Relaxed structures: Al6P2As3Sb

One point defect at a time was put into Al6P2As3Sb: Sb-on-P antisite (site 1 of 2); Al-on-Sb antisite. The perfect cell has 72 atoms. Its lattice was held, and the atoms relaxed.

Al6P2As3Sb (Pm), relaxed in HSE06:
{"group": "Pm", "cell": {"a": 5.679, "b": 4.023, "c": 12.096, "beta": 90.02}, "sites": [["Al", "1a", 0.0004, 0, 0.6628], ["Al", "1a", 0.0152, 0, 0.331], ["Al", "1a", 0.9632, 0, 0.0072], ["Al", "1b", 0.4993, 0.5, 0.4933], ["Al", "1b", 0.5022, 0.5, 0.8223], ["Al", "1b", 0.5169, 0.5, 0.1835], ["As", "1a", 0.7491, 0, 0.829], ["As", "1a", 0.7523, 0, 0.4947], ["As", "1b", 0.2491, 0.5, 0.6589], ["P", "1a", 0.75, 0, 0.1774], ["P", "1b", 0.251, 0.5, 0.335], ["Sb", "1b", 0.2514, 0.5, 0.0049]]}

Al6P2As3Sb (Pm), relaxed in PBEsol:
{"group": "Pm", "cell": {"a": 5.667, "b": 4.018, "c": 12.084, "beta": 90.02}, "sites": [["Al", "1a", 0.0003, 0, 0.6627], ["Al", "1a", 0.0156, 0, 0.3311], ["Al", "1a", 0.9624, 0, 0.0074], ["Al", "1b", 0.4995, 0.5, 0.4931], ["Al", "1b", 0.502, 0.5, 0.822], ["Al", "1b", 0.5172, 0.5, 0.1839], ["As", "1a", 0.7493, 0, 0.829], ["As", "1a", 0.7523, 0, 0.4946], ["As", "1b", 0.2489, 0.5, 0.6585], ["P", "1a", 0.7499, 0, 0.1777], ["P", "1b", 0.2505, 0.5, 0.335], ["Sb", "1b", 0.252, 0.5, 0.005]]}

A neutral Sb-on-P antisite (site 1 of 2) in Al6P2As3Sb (Pm), 72-atom cell, relaxed in HSE06:
72
Lattice="11.3574 0 -0.0018 0 -12.0689 0 -5.6768 0 -12.095" pbc="T T T"
Sb -4.287 -10.033 -12.06
Sb 1.473 -10.024 -12.058
Sb -4.287 -2.036 -12.06
Sb 1.473 -2.045 -12.058
Al -0.208 -8.047 -12.009
Al 5.442 -8.029 -12.026
Sb -4.256 -6.034 -12.032
Sb 1.427 -6.034 -12.038
Al -0.208 -4.022 -12.009
Al 5.442 -4.04 -12.026
Al 5.469 0 -11.999
Sb -1.415 0 -9.978
P 4.258 0 -9.951
Al 2.942 -10.056 -9.87
Al -2.855 -9.892 -9.87
P -1.411 -8.004 -9.947
P 4.255 -8.04 -9.95
Al -2.747 -6.034 -9.874
Al 2.927 -6.034 -9.875
P -1.411 -4.065 -9.947
P 4.255 -4.029 -9.95
Al -2.855 -2.177 -9.87
Al 2.942 -2.013 -9.87
Al 0.088 -8.042 -8.082
Al 5.737 -8.027 -8.071
Al 0.088 -4.026 -8.082
Al 5.737 -4.041 -8.071
Al 5.762 0 -8.105
P 1.467 -10.028 -8.012
P 7.061 -10.028 -8.013
P 1.426 -6.034 -8.037
P 7.098 -6.034 -8.043
P 1.467 -2.041 -8.012
P 7.061 -2.041 -8.013
Al 0.206 0 -7.944
Al -2.838 -10.051 -6.13
Al 2.862 -10.039 -6.107
As -1.406 -8.042 -6.111
As 4.272 -8.026 -6.085
Al -2.847 -6.034 -6.131
Al 2.826 -6.034 -6.116
As -1.406 -4.027 -6.111
As 4.272 -4.043 -6.085
Al -2.838 -2.018 -6.13
Al 2.862 -2.03 -6.107
As -1.403 0 -6.065
As 4.273 0 -6.135
As 1.415 -10.056 -4.123
As 7.101 -10.056 -4.129
Al 0.01 -8.041 -4.086
Al 5.69 -8.044 -4.07
As 1.417 -6.034 -4.12
As 7.093 -6.034 -4.13
Al 0.01 -4.028 -4.086
Al 5.69 -4.025 -4.07
As 1.415 -2.013 -4.123
As 7.101 -2.013 -4.129
Al 5.692 0 -4.129
Al 0.005 0 -4.046
Al 2.851 -10.047 -2.151
Al 8.556 -10.04 -2.167
Al 8.519 -6.034 -2.16
Al 2.851 -2.022 -2.151
Al 8.556 -2.029 -2.167
As 4.241 0 -2.158
As 4.256 -8.043 -2.065
As 9.934 -8.025 -2.094
Al 2.85 -6.034 -2.142
As 4.256 -4.026 -2.065
As 9.934 -4.044 -2.094
As 9.932 0 -2.053
Al 5.586 0 -0.123

A neutral Sb-on-P antisite (site 1 of 2) in Al6P2As3Sb (Pm), 72-atom cell, relaxed in PBEsol:
72
Lattice="11.3343 0 -0.0019 0 -12.0547 0 -5.6651 0 -12.083" pbc="T T T"
Sb -4.277 -10.02 -12.047
Sb 1.476 -10.008 -12.045
Al -0.213 -8.038 -11.995
Al 5.425 -8.019 -12.013
Sb -4.245 -6.027 -12.017
Sb 1.427 -6.027 -12.025
Al -0.213 -4.017 -11.995
Al 5.425 -4.036 -12.013
Sb -4.277 -2.034 -12.047
Sb 1.476 -2.046 -12.045
Al 5.453 0 -11.985
Sb -1.411 0 -9.969
Al 2.938 -10.044 -9.855
Al -2.85 -9.878 -9.856
P -1.407 -7.994 -9.934
P 4.246 -8.03 -9.936
Al -2.74 -6.027 -9.86
Al 2.923 -6.027 -9.861
P -1.407 -4.061 -9.934
P 4.246 -4.024 -9.936
Al -2.85 -2.177 -9.856
Al 2.938 -2.01 -9.855
P 4.247 0 -9.939
Al 0.09 -8.033 -8.073
Al 5.727 -8.017 -8.062
Al 0.09 -4.021 -8.073
Al 5.727 -4.037 -8.062
Al 5.754 0 -8.099
P 1.462 -10.015 -8.002
P 7.042 -10.017 -8.001
P 1.421 -6.027 -8.028
P 7.081 -6.027 -8.035
P 1.462 -2.04 -8.002
P 7.042 -2.038 -8.001
Al 0.209 0 -7.933
Al -2.831 -10.039 -6.125
Al 2.859 -10.027 -6.102
As -1.403 -8.032 -6.107
As 4.264 -8.015 -6.078
Al -2.84 -6.027 -6.128
Al 2.821 -6.027 -6.112
As -1.403 -4.023 -6.107
As 4.264 -4.039 -6.078
Al -2.831 -2.015 -6.125
Al 2.859 -2.028 -6.102
As -1.401 0 -6.06
As 4.264 0 -6.134
As 1.41 -10.045 -4.123
As 7.086 -10.044 -4.128
Al 0.01 -8.031 -4.084
Al 5.679 -8.034 -4.066
As 1.414 -6.027 -4.119
As 7.077 -6.027 -4.131
Al 0.01 -4.024 -4.084
Al 5.679 -4.02 -4.066
As 1.41 -2.01 -4.123
As 7.086 -2.01 -4.128
Al 5.68 0 -4.13
Al 0.003 0 -4.041
Al 2.844 -10.034 -2.152
Al 8.54 -10.027 -2.169
Al 8.5 -6.027 -2.162
Al 2.844 -2.02 -2.152
Al 8.54 -2.028 -2.169
As 4.231 0 -2.161
As 4.249 -8.033 -2.064
As 9.916 -8.014 -2.095
Al 2.842 -6.027 -2.142
As 4.249 -4.022 -2.064
As 9.916 -4.041 -2.095
As 9.912 0 -2.049
Al 5.577 0 -0.128

A neutral Sb-on-P antisite (site 1 of 2) in Al6P2As3Sb (Pm), 72-atom cell, relaxed in r2SCAN:
72
Lattice="11.358 0 -0.0019 0 -12.0704 0 -5.677 0 -12.0969" pbc="T T T"
Sb -4.286 -10.034 -12.064
Sb 1.474 -10.025 -12.063
Sb -4.286 -2.036 -12.064
Sb 1.474 -2.046 -12.063
Al -0.21 -8.048 -12.014
Al 5.441 -8.03 -12.032
Sb -4.256 -6.035 -12.037
Sb 1.429 -6.035 -12.043
Al -0.21 -4.023 -12.014
Al 5.441 -4.04 -12.032
Al 5.467 0 -12.005
P 4.256 -8.041 -9.952
P 4.256 -4.03 -9.952
Sb -1.415 0 -9.981
P 4.258 0 -9.954
Al 2.94 -10.057 -9.871
Al -2.857 -9.893 -9.871
P -1.411 -8.005 -9.949
Al -2.749 -6.035 -9.875
Al 2.926 -6.035 -9.876
P -1.411 -4.066 -9.949
Al -2.857 -2.177 -9.871
Al 2.94 -2.013 -9.871
Al 0.086 -8.043 -8.08
Al 5.735 -8.029 -8.069
Al 0.086 -4.027 -8.08
Al 5.735 -4.042 -8.069
Al 5.76 0 -8.102
P 1.466 -10.029 -8.01
P 7.061 -10.03 -8.011
P 1.426 -6.035 -8.035
P 7.098 -6.035 -8.041
P 1.466 -2.041 -8.01
P 7.061 -2.041 -8.011
Al 0.203 0 -7.942
Al -2.837 -10.052 -6.127
Al 2.863 -10.04 -6.105
As -1.407 -8.043 -6.11
As 4.272 -8.027 -6.083
Al -2.846 -6.035 -6.129
Al 2.828 -6.035 -6.114
As -1.407 -4.028 -6.11
As 4.272 -4.043 -6.083
Al -2.837 -2.018 -6.127
Al 2.863 -2.03 -6.105
As -1.404 0 -6.063
As 4.273 0 -6.132
As 1.415 -10.057 -4.124
As 7.101 -10.057 -4.129
Al 0.011 -8.041 -4.088
Al 5.692 -8.044 -4.071
As 1.417 -6.035 -4.12
As 7.093 -6.035 -4.13
Al 0.011 -4.029 -4.088
Al 5.692 -4.026 -4.071
As 1.415 -2.014 -4.124
As 7.101 -2.014 -4.129
Al 5.695 0 -4.13
Al 0.007 0 -4.047
Al 2.854 -10.048 -2.155
Al 8.559 -10.041 -2.171
Al 8.523 -6.035 -2.165
Al 2.854 -2.022 -2.155
Al 8.559 -2.029 -2.171
As 4.242 0 -2.162
As 4.257 -8.044 -2.069
As 9.936 -8.026 -2.098
Al 2.852 -6.035 -2.146
As 4.257 -4.027 -2.069
As 9.936 -4.044 -2.098
As 9.934 0 -2.057
Al 5.586 0 -0.128

A neutral Al-on-Sb antisite in Al6P2As3Sb (Pm), 72-atom cell, relaxed in HSE06:
72
Lattice="11.3574 0 -0.0018 0 -12.0689 0 -5.6768 0 -12.095" pbc="T T T"
Al -3.927 -10.057 -12.053
Al -0.214 -12.062 -12.006
Al 5.301 -11.703 -12.008
Sb 1.434 -10.057 -12.037
Al 5.301 -8.412 -12.008
Al -0.214 -8.053 -12.006
Sb -4.298 -6.293 -12.034
Sb 1.425 -6.036 -12.036
Al -0.216 -4.023 -12.009
Al 5.53 -4.023 -12.007
Sb 1.425 -2.01 -12.036
Sb -4.298 -1.753 -12.034
P -1.462 -4.023 -9.976
P 4.291 -4.023 -9.963
P 4.229 -12.037 -9.918
Al -2.724 -10.057 -9.857
P 4.229 -8.078 -9.918
P -1.381 -8.042 -9.923
Al -2.744 -6.073 -9.885
Al 2.944 -6.03 -9.89
Al -2.744 -1.972 -9.885
Al 2.944 -2.016 -9.89
P -1.381 -0.004 -9.923
Al 2.879 -10.057 -9.831
Al 5.777 -12.055 -8.085
Al 5.777 -8.06 -8.085
Al 0.1 -8.025 -8.073
Al 0.073 -4.023 -8.116
Al 5.775 -4.023 -8.084
Al 0.1 -0.021 -8.073
P 1.395 -10.057 -8.015
P 7.119 -10.057 -8.023
P 1.441 -6.016 -8.048
P 7.106 -6.039 -8.049
P 1.441 -2.03 -8.048
P 7.106 -2.007 -8.049
Al -2.831 -10.057 -6.126
Al 2.851 -10.057 -6.146
As -1.409 -8.036 -6.106
As 4.274 -8.035 -6.119
Al -2.842 -6.025 -6.13
Al 2.84 -6.025 -6.127
As -1.397 -4.023 -6.12
As 4.285 -4.023 -6.098
Al -2.842 -2.02 -6.13
Al 2.84 -2.021 -6.127
As -1.409 -0.01 -6.106
As 4.274 -0.011 -6.119
As 1.428 -10.057 -4.168
As 7.064 -10.057 -4.165
Al 0.014 -12.055 -4.091
Al 0.014 -8.059 -4.091
Al 5.695 -8.026 -4.097
As 1.417 -6.04 -4.122
As 7.109 -6.016 -4.117
Al 0.015 -4.023 -4.086
As 1.417 -2.006 -4.122
As 7.109 -2.03 -4.117
Al 5.695 -0.02 -4.097
Al 5.665 -4.023 -4.045
Al 2.854 -10.057 -2.19
Al 8.468 -10.057 -2.197
As 4.291 -12.063 -2.094
As 9.906 -12.034 -2.101
As 4.291 -8.051 -2.094
As 9.906 -8.081 -2.101
Al 2.847 -6.082 -2.138
Al 8.544 -6.03 -2.133
As 9.968 -4.023 -2.056
Al 2.847 -1.964 -2.138
Al 8.544 -2.016 -2.133
As 4.197 -4.023 -2.036

A neutral Al-on-Sb antisite in Al6P2As3Sb (Pm), 72-atom cell, relaxed in PBEsol:
72
Lattice="11.3343 0 -0.0019 0 -12.0547 0 -5.6651 0 -12.083" pbc="T T T"
Al -0.218 -12.043 -11.992
Al 5.292 -11.658 -11.993
Al -3.911 -10.046 -12.04
Sb 1.442 -10.046 -12.025
Al 5.292 -8.433 -11.993
Al -0.218 -8.049 -11.992
Sb -4.297 -6.301 -12.021
Sb 1.422 -6.031 -12.023
Al -0.221 -4.018 -11.995
Al 5.525 -4.018 -11.992
Sb 1.422 -2.006 -12.023
Sb -4.297 -1.735 -12.021
P -1.464 -4.018 -9.966
P 4.284 -4.018 -9.952
P 4.222 -12.024 -9.906
P 4.222 -8.068 -9.906
P -1.38 -8.035 -9.91
Al -2.74 -6.067 -9.877
Al 2.942 -6.023 -9.879
Al -2.74 -1.969 -9.877
Al 2.942 -2.014 -9.879
P -1.38 -0.002 -9.91
Al -2.719 -10.046 -9.838
Al 2.877 -10.046 -9.815
Al 5.767 -12.042 -8.077
Al 0.103 -8.013 -8.064
Al 5.767 -8.049 -8.077
Al 0.072 -4.018 -8.112
Al 5.765 -4.018 -8.075
Al 0.103 -0.023 -8.064
P 1.386 -10.046 -8.006
P 7.101 -10.046 -8.013
P 1.437 -6.006 -8.041
P 7.089 -6.031 -8.042
P 1.437 -2.03 -8.041
P 7.089 -2.005 -8.042
Al -2.823 -10.046 -6.122
Al 2.849 -10.046 -6.146
As -1.407 -8.024 -6.102
As 4.266 -8.024 -6.114
Al -2.837 -6.016 -6.126
Al 2.835 -6.016 -6.123
As -1.392 -4.018 -6.116
As 4.28 -4.018 -6.091
Al -2.837 -2.02 -6.126
Al 2.835 -2.02 -6.123
As -1.407 -0.012 -6.102
As 4.266 -0.012 -6.114
As 1.422 -10.046 -4.177
As 7.046 -10.046 -4.168
Al 0.012 -12.043 -4.089
Al 0.012 -8.048 -4.089
Al 5.684 -8.015 -4.093
As 1.414 -6.033 -4.121
As 7.096 -6.007 -4.112
Al 0.015 -4.018 -4.083
As 1.414 -2.003 -4.121
As 7.096 -2.03 -4.112
Al 5.684 -0.022 -4.093
Al 5.651 -4.018 -4.035
Al 2.839 -10.046 -2.199
Al 8.451 -10.046 -2.203
As 4.281 -12.046 -2.09
As 9.892 -12.019 -2.097
As 9.892 -8.072 -2.097
As 4.281 -8.045 -2.09
Al 2.836 -6.078 -2.133
Al 8.53 -6.023 -2.13
As 9.954 -4.018 -2.051
Al 2.836 -1.959 -2.133
Al 8.53 -2.013 -2.13
As 4.182 -4.018 -2.03

A neutral Al-on-Sb antisite in Al6P2As3Sb (Pm), 72-atom cell, relaxed in r2SCAN:
72
Lattice="11.358 0 -0.0019 0 -12.0704 0 -5.677 0 -12.0969" pbc="T T T"
Al -3.949 -10.059 -12.056
Al -0.217 -12.065 -12.012
Al 5.314 -11.724 -12.013
Sb 1.43 -10.059 -12.042
Al 5.314 -8.394 -12.013
Al -0.217 -8.052 -12.012
Sb -4.291 -6.276 -12.039
Sb 1.427 -6.036 -12.041
Al -0.217 -4.023 -12.014
Al 5.519 -4.023 -12.012
Sb 1.427 -2.01 -12.041
Sb -4.291 -1.771 -12.039
P -1.458 -4.023 -9.976
P 4.289 -4.023 -9.963
P 4.231 -12.039 -9.923
Al -2.732 -10.059 -9.866
P 4.231 -8.078 -9.923
P -1.383 -8.043 -9.926
Al -2.743 -6.072 -9.882
Al 2.942 -6.032 -9.889
Al -2.743 -1.975 -9.882
Al 2.942 -2.015 -9.889
P -1.383 -0.004 -9.926
Al 2.879 -10.059 -9.836
Al 5.774 -12.056 -8.084
Al 5.774 -8.062 -8.084
Al 0.096 -8.028 -8.072
Al 0.072 -4.023 -8.111
Al 5.774 -4.023 -8.081
Al 0.096 -0.019 -8.072
P 1.397 -10.059 -8.015
P 7.119 -10.059 -8.023
P 1.44 -6.018 -8.046
P 7.106 -6.04 -8.046
P 1.44 -2.029 -8.046
P 7.106 -2.007 -8.046
Al -2.832 -10.059 -6.125
Al 2.849 -10.059 -6.141
As -1.409 -8.038 -6.104
As 4.274 -8.038 -6.116
Al -2.841 -6.028 -6.127
Al 2.841 -6.027 -6.126
As -1.398 -4.023 -6.117
As 4.284 -4.023 -6.097
Al -2.841 -2.019 -6.127
Al 2.841 -2.019 -6.126
As -1.409 -0.009 -6.104
As 4.274 -0.009 -6.116
As 1.429 -10.059 -4.164
As 7.067 -10.059 -4.162
Al 0.015 -12.056 -4.092
Al 0.015 -8.061 -4.092
Al 5.696 -8.029 -4.097
As 1.417 -6.041 -4.124
As 7.109 -6.018 -4.118
Al 0.017 -4.023 -4.088
As 1.417 -2.005 -4.124
As 7.109 -2.029 -4.118
Al 5.696 -0.018 -4.097
Al 5.669 -4.023 -4.05
Al 2.851 -10.059 -2.182
Al 8.473 -10.059 -2.197
As 4.289 -12.066 -2.097
As 9.909 -12.037 -2.102
As 4.289 -8.052 -2.097
As 9.909 -8.081 -2.102
Al 2.852 -6.08 -2.146
Al 8.546 -6.032 -2.138
As 9.967 -4.023 -2.062
Al 2.852 -1.967 -2.146
Al 8.546 -2.015 -2.138
As 4.202 -4.023 -2.042
